Relaxed structures: CdZn3S2Te2

In CdZn3S2Te2, every S atom was replaced by O or Se. Each began in the structure of CdZn3S2Te2, and the atoms and the lattice relaxed within its symmetry.

CdZn3S2Te2 (P-4m2), relaxed in PBE (VASP):
{"group": "P-4m2", "cell": {"a": 4.189, "c": 11.855}, "sites": [["Cd", "1d", 0, 0, 0.5], ["S", "2g", 0, 0.5, 0.1028], ["Te", "2g", 0, 0.5, 0.6576], ["Zn", "1a", 0, 0, 0], ["Zn", "2f", 0.5, 0.5, 0.2075]]}

CdZn3Se2Te2 (P-4m2), held on the lattice of CdZn3S2Te2, relaxed in PBE (VASP):
{"group": "P-4m2", "cell": {"a": 4.189, "c": 11.855}, "sites": [["Cd", "1d", 0, 0, 0.5], ["Se", "2g", 0, 0.5, 0.1098], ["Te", "2g", 0, 0.5, 0.651], ["Zn", "1a", 0, 0, 0], ["Zn", "2f", 0.5, 0.5, 0.2205]]}
